Relaxed structures: Ti2P

In Ti2P, one P atom in 9 (site 2 of 2) was replaced by S, Se or Sb. All runs used one cell of 27 atoms, in which the atoms and the lattice relaxed.

Ti2P (P31m), relaxed in PBEsol (VASP):
{"group": "P31m", "cell": {"a": 6.554, "c": 3.465}, "sites": [["P", "1a", 0, 0, 0.9999], ["P", "2b", "1/3", "2/3", 0.5], ["Ti", "3c", 0, 0.4084, 0.0001], ["Ti", "3c", 0, 0.7457, 0.4999]]}

S substituting for P (site 2 of 2) in Ti2P (P31m), 1 in 9, relaxed in PBEsol (VASP):
{"group": "R3", "cell": {"a": 11.348, "c": 10.364}, "sites": [["P", "3a", 0, 0, 0.4999], ["P", "3a", 0, 0, 0.8334], ["P", "9b", 0.0002, 0.3331, 0], ["P", "9b", 0.001, 0.6674, 0.8333], ["S", "3a", 0, 0, 0.1666], ["Ti", "9b", 0.0604, 0.8624, 0.334], ["Ti", "9b", 0.0609, 0.8628, 0.9991], ["Ti", "9b", 0.0613, 0.8632, 0.6668], ["Ti", "9b", 0.1696, 0.418, 0.4997], ["Ti", "9b", 0.1698, 0.4178, 0.167], ["Ti", "9b", 0.1703, 0.4203, 0.8334]]}

Se substituting for P (site 2 of 2) in Ti2P (P31m), 1 in 9, relaxed in PBEsol (VASP):
{"group": "R3", "cell": {"a": 11.404, "c": 10.388}, "sites": [["P", "3a", 0, 0, 0.167], ["P", "3a", 0, 0, 0.8325], ["P", "9b", 0, 0.667, 0.8333], ["P", "9b", 0.0013, 0.334, 0.6667], ["Se", "3a", 0, 0, 0.5004], ["Ti", "9b", 0.0609, 0.8632, 0.9995], ["Ti", "9b", 0.062, 0.8588, 0.3312], ["Ti", "9b", 0.0627, 0.8597, 0.6693], ["Ti", "9b", 0.1675, 0.4141, 0.1666], ["Ti", "9b", 0.1698, 0.4184, 0.4995], ["Ti", "9b", 0.17, 0.4189, 0.834]]}

Sb substituting for P (site 2 of 2) in Ti2P (P31m), 1 in 9, relaxed in PBEsol (VASP):
{"group": "R3", "cell": {"a": 11.502, "c": 10.427}, "sites": [["P", "3a", 0, 0, 0.4985], ["P", "3a", 0, 0, 0.8336], ["P", "9b", 0.0004, 0.6692, 0.5004], ["P", "9b", 0.0042, 0.3355, 0.3332], ["Sb", "3a", 0, 0, 0.1675], ["Ti", "9b", 0.0602, 0.8647, 0.6657], ["Ti", "9b", 0.0639, 0.8556, 0.9967], ["Ti", "9b", 0.0663, 0.8568, 0.3377], ["Ti", "9b", 0.1638, 0.4057, 0.8331], ["Ti", "9b", 0.1697, 0.4195, 0.1643], ["Ti", "9b", 0.1707, 0.42, 0.5023]]}
